Relaxed structures: FeB2O4

In FeB2O4, one Fe atom in 4 was replaced by Al or Cu. All runs used one cell of 28 atoms, in which the atoms and the lattice relaxed.

FeB2O4 (C2/c), spin-polarized, not the ground state, relaxed in r2SCAN:
{"group": "C2/c", "cell": {"a": 9.654, "b": 5.526, "c": 4.408, "beta": 109.55}, "sites": [["B", "8f", 0.1851, 0.3934, 0.372], ["Fe", "4e", 0, 0.1286, 0.75], ["O", "8f", 0.1374, 0.4096, 0.0268], ["O", "8f", 0.149, 0.1507, 0.4778]]}

FeB2O4 (C2/c), spin-polarized, not the ground state, relaxed in PBEsol:
{"group": "C2/c", "cell": {"a": 9.602, "b": 5.51, "c": 4.409, "beta": 109.33}, "sites": [["B", "8f", 0.1845, 0.3937, 0.3709], ["Fe", "4e", 0, 0.1267, 0.75], ["O", "8f", 0.1364, 0.4079, 0.0255], ["O", "8f", 0.1487, 0.1503, 0.4797]]}

Al substituting for Fe in FeB2O4 (C2/c), 1 in 4, spin-polarized, not the ground state, relaxed in r2SCAN:
{"group": "C2", "cell": {"a": 9.526, "b": 5.486, "c": 8.839, "beta": 108.94}, "sites": [["Al", "2b", 0, 0.152, 0.5], ["B", "4c", 0.1803, 0.6163, 0.5541], ["B", "4c", 0.1829, 0.3878, 0.812], ["B", "4c", 0.1851, 0.3979, 0.313], ["B", "4c", 0.1883, 0.5992, 0.0644], ["Fe", "2a", 0, 0.1182, 0], ["Fe", "4c", 0.0021, 0.8646, 0.7688], ["O", "4c", 0.1301, 0.4075, 0.6329], ["O", "4c", 0.1352, 0.5976, 0.3858], ["O", "4c", 0.1379, 0.5832, 0.8924], ["O", "4c", 0.141, 0.4024, 0.1435], ["O", "4c", 0.1439, 0.8615, 0.6077], ["O", "4c", 0.1453, 0.1447, 0.8613], ["O", "4c", 0.147, 0.1591, 0.3756], ["O", "4c", 0.155, 0.8432, 0.1185]]}

Al substituting for Fe in FeB2O4 (C2/c), 1 in 4, spin-polarized, not the ground state, relaxed in PBEsol:
{"group": "C2", "cell": {"a": 9.498, "b": 5.467, "c": 8.824, "beta": 108.68}, "sites": [["Al", "2b", 0, 0.1477, 0.5], ["B", "4c", 0.1797, 0.6152, 0.5538], ["B", "4c", 0.181, 0.3889, 0.8109], ["B", "4c", 0.1854, 0.3979, 0.3119], ["B", "4c", 0.1881, 0.6, 0.0638], ["Fe", "2a", 0, 0.1114, 0], ["Fe", "4c", 0.001, 0.8667, 0.7691], ["O", "4c", 0.1288, 0.4062, 0.6323], ["O", "4c", 0.1346, 0.5982, 0.385], ["O", "4c", 0.1361, 0.587, 0.8911], ["O", "4c", 0.1407, 0.4015, 0.1423], ["O", "4c", 0.143, 0.8617, 0.6084], ["O", "4c", 0.1442, 0.1453, 0.863], ["O", "4c", 0.148, 0.1571, 0.3754], ["O", "4c", 0.1561, 0.8448, 0.1198]]}

Cu substituting for Fe in FeB2O4 (C2/c), 1 in 4, spin-polarized, not the ground state, relaxed in r2SCAN:
{"group": "C2", "cell": {"a": 9.497, "b": 5.578, "c": 8.824, "beta": 108.25}, "sites": [["B", "4c", 0.1836, 0.6069, 0.5614], ["B", "4c", 0.1839, 0.3909, 0.8116], ["B", "4c", 0.1872, 0.394, 0.3123], ["B", "4c", 0.1888, 0.6052, 0.0641], ["Cu", "2a", 0, 0.1653, 0], ["Fe", "2b", 0, 0.1309, 0.5], ["Fe", "4c", 0.0004, 0.8634, 0.2442], ["O", "4c", 0.1347, 0.4105, 0.639], ["O", "4c", 0.138, 0.5909, 0.3901], ["O", "4c", 0.1381, 0.5874, 0.8919], ["O", "4c", 0.1413, 0.1476, 0.8632], ["O", "4c", 0.1442, 0.4118, 0.1443], ["O", "4c", 0.1443, 0.849, 0.6127], ["O", "4c", 0.1498, 0.1524, 0.3659], ["O", "4c", 0.1531, 0.8418, 0.1189]]}

Cu substituting for Fe in FeB2O4 (C2/c), 1 in 4, spin-polarized, not the ground state, relaxed in PBEsol:
{"group": "C2", "cell": {"a": 9.489, "b": 5.553, "c": 8.809, "beta": 108.25}, "sites": [["B", "4c", 0.1831, 0.6055, 0.561], ["B", "4c", 0.1831, 0.3916, 0.8108], ["B", "4c", 0.1864, 0.3939, 0.3114], ["B", "4c", 0.1874, 0.6057, 0.063], ["Cu", "2a", 0, 0.1591, 0], ["Fe", "2b", 0, 0.1267, 0.5], ["Fe", "4c", 0.0008, 0.8705, 0.2462], ["O", "4c", 0.1338, 0.4081, 0.638], ["O", "4c", 0.1364, 0.5902, 0.8902], ["O", "4c", 0.1372, 0.5919, 0.3891], ["O", "4c", 0.1419, 0.147, 0.8641], ["O", "4c", 0.1425, 0.4101, 0.1425], ["O", "4c", 0.1447, 0.8486, 0.6137], ["O", "4c", 0.1498, 0.1507, 0.3657], ["O", "4c", 0.1532, 0.8434, 0.1195]]}
